Pd4Se3S5 (R3)

Pd4Se3S5 was derived from PdSe2 (Pbca) by replacing 62.5% of the Se by S in an ordered pattern.

Method
Structure relaxed by PBE in the program VASP. Relaxed separately: the machine-learned potential PET-OMat-S.

Computing times, on virtual CPUs of a shared server
Method | k-points | One run
PBE (VASP) | 5×5×5 | 2.2 min on 1 CPU
r2SCAN (VASP) | 5×5×5 | 2.9 min on 2 CPUs
PET-OMat-S | n/a | under 1 s on 1 CPU
One run is the wall time to compute the 12-atom cell from scratch, at fixed geometry with those k-points, plus any analysis of its bands, orbitals and charges, which differs between methods.

The density of states is a broadened average over interpolated bands, and can be 20% or more from the value at the Fermi level itself. The formation energy's elemental references include the S8 molecule. The k-mesh alone can make changes of about 3% in the density of states, so its trend here is hardly resolved.

Structure
The crystal is trigonal, R3 (No. 146, hexagonal axes), with a = 8.618 Å, c = 10.476 Å. Its sites are S 9b (0.3069, 0.4031, 0.2989), 3a (0, 0, 0.0956), 3a (0, 0, 0.9004); Se 9b (0.0718, 0.4275, 0.0356); Pd 3a (0, 0, 0.5074), 9b (0.3340, 0.1747, 0.1643).

Properties
Formation energy (eV/atom): PBE gives −0.206, PET-OMat-S gives −0.228
Volume per atom (Å³): PBE gives 18.72, PET-OMat-S gives 18.73
Bulk modulus (GPa): PET-OMat-S gives 85
Density of states within 0.4 eV of E_F (states/eV per atom): PBE gives 0.56

It has no band gap in PBE.

Stability
At 0 K, PET-OMat-S finds no imaginary vibration at the zone centre.